Relaxed structures: CdZnSn2O6

One point defect at a time was put into CdZnSn2O6: Cd vacancy; Zn-on-Cd antisite; Sn vacancy (site 1 of 2). The perfect cell has 40 atoms. Its lattice was held, and the atoms relaxed.

A neutral Cd vacancy in CdZnSn2O6 (R3), 40-atom cell, spin-polarized, relaxed in PBE (VASP):
{"group": "R3", "cell": {"a": 10.956, "c": 14.703}, "sites": [["Cd", "9b", 0.1676, 0.8303, 0.7005], ["O", "9b", 0.0004, 0.6535, 0.2456], ["O", "9b", 0.0051, 0.1639, 0.2449], ["O", "9b", 0.013, 0.1785, 0.5759], ["O", "9b", 0.0267, 0.8534, 0.092], ["O", "9b", 0.0308, 0.3511, 0.0845], ["O", "9b", 0.1404, 0.6822, 0.0838], ["O", "9b", 0.153, 0.1357, 0.7522], ["O", "9b", 0.1648, 0.488, 0.5767], ["Sn", "3a", 0, 0, 0.168], ["Sn", "3a", 0, 0, 0.8499], ["Sn", "9b", 0.0005, 0.5003, 0.1504], ["Sn", "9b", 0.1669, 0.8319, 0.182], ["Zn", "3a", 0, 0, 0.6338], ["Zn", "9b", 0.1728, 0.8266, 0.9711]]}

A neutral Zn-on-Cd antisite in CdZnSn2O6 (R3), 40-atom cell, relaxed in PBE (VASP):
{"group": "R3", "cell": {"a": 10.956, "c": 14.703}, "sites": [["Cd", "9b", 0.1669, 0.8322, 0.7017], ["O", "9b", 0.0014, 0.6556, 0.2427], ["O", "9b", 0.0048, 0.1561, 0.2478], ["O", "9b", 0.0114, 0.1801, 0.5789], ["O", "9b", 0.0306, 0.3506, 0.0865], ["O", "9b", 0.0314, 0.8521, 0.088], ["O", "9b", 0.156, 0.136, 0.7523], ["O", "9b", 0.1607, 0.6781, 0.0865], ["O", "9b", 0.1671, 0.4887, 0.5768], ["Sn", "3a", 0, 0, 0.1575], ["Sn", "3a", 0, 0, 0.848], ["Sn", "9b", 0.002, 0.5006, 0.152], ["Sn", "9b", 0.1666, 0.3342, 0.1819], ["Zn", "3a", 0, 0, 0.3767], ["Zn", "3a", 0, 0, 0.6331], ["Zn", "9b", 0.1668, 0.337, 0.9664]]}

A neutral Sn vacancy (site 1 of 2) in CdZnSn2O6 (R3), 40-atom cell, spin-polarized, relaxed in PBE (VASP):
{"group": "R3", "cell": {"a": 10.956, "c": 14.703}, "sites": [["Cd", "3a", 0, 0, 0.3719], ["Cd", "9b", 0.1679, 0.3378, 0.7005], ["O", "9b", 0.0047, 0.1556, 0.2452], ["O", "9b", 0.01, 0.6745, 0.5753], ["O", "9b", 0.014, 0.1785, 0.5784], ["O", "9b", 0.0311, 0.3552, 0.0874], ["O", "9b", 0.0335, 0.8535, 0.0865], ["O", "9b", 0.1447, 0.4612, 0.5853], ["O", "9b", 0.1466, 0.678, 0.0872], ["O", "9b", 0.1572, 0.1441, 0.7436], ["Sn", "3a", 0, 0, 0.1532], ["Sn", "9b", 0.1661, 0.3355, 0.1822], ["Sn", "9b", 0.169, 0.8244, 0.4845], ["Zn", "3a", 0, 0, 0.6583], ["Zn", "9b", 0.1683, 0.8297, 0.9665]]}
